Relaxed structures: SrAu10Zn2

One point defect at a time was put into SrAu10Zn2: Au vacancy (14-fold site); Zn-on-Au antisite (14-fold site); Au interstitial. The perfect cell has 26 atoms. Its lattice was held, and the atoms relaxed.

SrAu10Zn2 (P-1), relaxed in r2SCAN:
{"group": "P-1", "cell": {"a": 5.504, "b": 6.952, "c": 7.457, "alpha": 81.6, "beta": 68.34, "gamma": 66.68}, "sites": [["Au", "1c", 0, 0.5, 0], ["Au", "1e", 0.5, 0.5, 0], ["Au", "2i", 0.0082, 0.3324, 0.6502], ["Au", "2i", 0.2723, 0.219, 0.2385], ["Au", "2i", 0.3397, 0.6682, 0.6505], ["Au", "2i", 0.4914, 0.7798, 0.2393], ["Sr", "1a", 0, 0, 0], ["Zn", "1b", 0, 0, 0.5], ["Zn", "1f", 0.5, 0, 0.5]]}

SrAu10Zn2 (P-1), relaxed in PBEsol:
{"group": "P-1", "cell": {"a": 5.445, "b": 6.983, "c": 7.263, "alpha": 81.6, "beta": 67.98, "gamma": 67.05}, "sites": [["Au", "1c", 0, 0.5, 0], ["Au", "1e", 0.5, 0.5, 0], ["Au", "2i", 0.0089, 0.3363, 0.6478], ["Au", "2i", 0.2739, 0.2165, 0.234], ["Au", "2i", 0.345, 0.6639, 0.6477], ["Au", "2i", 0.4904, 0.7836, 0.2338], ["Sr", "1a", 0, 0, 0], ["Zn", "1b", 0, 0, 0.5], ["Zn", "1f", 0.5, 0, 0.5]]}

A neutral Au vacancy (14-fold site) in SrAu10Zn2 (P-1), 26-atom cell, relaxed in r2SCAN:
25
Lattice="2.7521 6.3837 0 -2.7521 0 6.9303 8.2563 -6.3837 0" pbc="T T T"
Au 6.892 -3.216 0.033
Sr 0.01 0.05 0.028
Au 1.376 3.148 0.013
Au 6.879 3.175 0.016
Au 2.742 -1.365 1.612
Au 8.26 -1.388 1.601
Au 2.709 1.434 1.723
Au 8.29 1.427 1.705
Au 5.534 -2.121 2.426
Au 5.501 2.126 2.423
Au 2.717 4.283 2.41
Zn 1.406 -0.04 3.493
Zn 4.142 -0.019 3.473
Zn 6.874 -0.012 3.465
Zn 9.597 -0.035 3.484
Au 8.249 -2.158 4.45
Au 5.534 -4.252 4.507
Au 2.759 -2.151 4.493
Au 2.734 2.129 4.512
Au 0 1.446 5.108
Au -0.003 -1.387 5.309
Au 5.515 -1.401 5.321
Au 5.515 1.403 5.271
Sr 2.744 -0.005 6.922
Au 1.357 3.162 6.924

A neutral Au vacancy (14-fold site) in SrAu10Zn2 (P-1), 26-atom cell, relaxed in PBEsol:
25
Lattice="2.7224 6.4302 0 -2.7224 0 6.7331 8.1673 -6.4302 0" pbc="T T T"
Au 4.083 -3.205 0.016
Au 6.818 -3.227 0.031
Sr 0.017 0.035 0.019
Au 1.36 3.173 0.015
Au 8.179 -1.365 1.514
Au 2.705 -1.361 1.553
Au 2.705 1.42 1.634
Au 8.179 1.418 1.605
Au 5.482 -2.17 2.384
Au 5.442 2.165 2.38
Au 2.685 4.273 2.374
Zn 1.388 -0.022 3.396
Zn 4.098 -0.016 3.382
Zn 6.802 -0.011 3.365
Zn 9.492 -0.022 3.38
Au 8.173 -2.228 4.27
Au 5.453 -4.268 4.366
Au 2.721 -2.186 4.35
Au 2.716 2.172 4.377
Au -0.004 1.445 5.008
Au -0.01 -1.368 5.182
Au 5.466 -1.403 5.186
Au 5.451 1.386 5.178
Sr 2.707 -0.002 6.73
Au 1.345 3.2 6.726

A neutral Zn-on-Au antisite (14-fold site) in SrAu10Zn2 (P-1), 26-atom cell, relaxed in r2SCAN:
26
Lattice="2.7521 6.3837 0 -2.7521 0 6.9303 8.2563 -6.3837 0" pbc="T T T"
Au 6.9 -3.234 0.024
Au 4.11 3.087 0.01
Au 6.891 3.14 0.053
Au 8.271 -1.288 1.489
Au 2.739 -1.386 1.59
Au 5.669 -4.914 1.797
Au 2.596 1.427 1.805
Zn 8.302 -3.919 2.355
Au 5.52 -2.098 2.445
Au 5.486 2.08 2.388
Au 2.729 4.251 2.419
Zn 6.874 0 3.44
Zn 1.396 -0.157 3.509
Zn 4.13 -0.034 3.463
Zn 1.343 6.261 3.503
Au 8.183 -2.145 4.434
Au 2.79 -2.17 4.514
Au 5.473 -4.266 4.556
Au 2.792 2.124 4.577
Au 0.016 1.489 4.945
Au 5.501 1.419 5.238
Au 5.508 -1.361 5.366
Au -0.019 -1.347 5.42
Sr 2.719 -0.025 6.925
Au -1.363 3.091 6.904
Sr 0.022 6.358 6.923

A neutral Zn-on-Au antisite (14-fold site) in SrAu10Zn2 (P-1), 26-atom cell, relaxed in PBEsol:
26
Lattice="2.7224 6.4302 0 -2.7224 0 6.7331 8.1673 -6.4302 0" pbc="T T T"
Au 4.089 -3.225 0.038
Au 6.821 -3.238 0.025
Sr 5.414 -0.008 0.004
Au 4.07 3.142 0.011
Au 8.185 -1.33 1.471
Au 2.702 -1.386 1.55
Au 8.252 1.426 1.642
Au 2.626 1.414 1.695
Zn 8.219 -3.993 2.303
Au 5.456 -2.154 2.385
Au 5.433 2.13 2.373
Au 2.7 4.257 2.379
Zn 1.377 -0.105 3.4
Zn 4.087 -0.028 3.377
Zn 6.799 -0.008 3.351
Zn 1.336 6.359 3.378
Au 8.141 -2.178 4.306
Au 5.403 -4.278 4.38
Au 2.729 -2.206 4.373
Au 2.774 2.168 4.423
Au 0.011 1.493 4.875
Au 5.455 -1.394 5.193
Au 5.448 1.376 5.178
Au -0.021 -1.344 5.25
Au -1.355 3.13 6.712
Sr 0.023 6.411 6.724

A neutral Au interstitial in SrAu10Zn2 (P-1), 26-atom cell, relaxed in r2SCAN:
27
Lattice="2.7521 6.3837 0 -2.7521 0 6.9303 8.2563 -6.3837 0" pbc="T T T"
Au 6.86 -3.192 0
Au 4.108 3.19 0.002
Au 4.074 -3.118 0.058
Sr 5.734 -0.035 0.134
Au 8.295 -1.381 1.562
Au 8.24 1.421 1.636
Au 2.837 -1.651 2.05
Au 2.81 1.667 2.039
Au 8.272 -4.241 2.216
Au 2.785 4.43 2.181
Au 5.613 -2.146 2.458
Au 5.551 2.017 2.512
Zn 9.592 0.03 3.365
Zn 1.355 -0.001 3.467
Zn 6.859 0.001 3.465
Zn 4.127 -0.03 3.566
Au 8.167 -2.017 4.415
Au 5.353 -4.237 4.472
Au 2.694 -2.144 4.713
Au 2.677 1.954 4.751
Au -0.127 1.653 4.88
Au 2.65 4.715 4.893
Au 5.48 -1.42 5.295
Au 5.425 1.382 5.368
Sr 7.988 0.034 6.795
Au -0.018 0.001 6.929
Au -1.363 3.118 6.872

A neutral Au interstitial in SrAu10Zn2 (P-1), 26-atom cell, relaxed in PBEsol:
27
Lattice="2.7224 6.4302 0 -2.7224 0 6.7331 8.1673 -6.4302 0" pbc="T T T"
Au 6.785 -3.216 0.002
Au 2.698 -0.004 0.001
Au 4.03 -3.152 0.094
Sr 5.639 -0.035 0.147
Au 8.201 -1.37 1.474
Au 8.161 1.406 1.567
Au 2.785 -1.669 1.994
Au 2.799 1.705 1.965
Au 8.201 -4.247 2.137
Au 2.729 4.449 2.099
Au 5.559 -2.181 2.407
Au 5.513 2.069 2.493
Zn 9.502 0.024 3.276
Zn 1.341 0.003 3.363
Zn 6.786 -0.001 3.368
Zn 4.069 -0.023 3.458
Au 8.061 -2.07 4.244
Au 5.289 -4.248 4.326
Au 2.651 -2.184 4.6
Au 2.675 1.984 4.629
Au -0.104 1.665 4.743
Au 2.612 4.728 4.761
Au 5.409 -1.407 5.166
Au 5.369 1.368 5.263
Sr 7.927 0.038 6.586
Au -1.35 3.151 6.64
Au 1.34 3.22 6.729
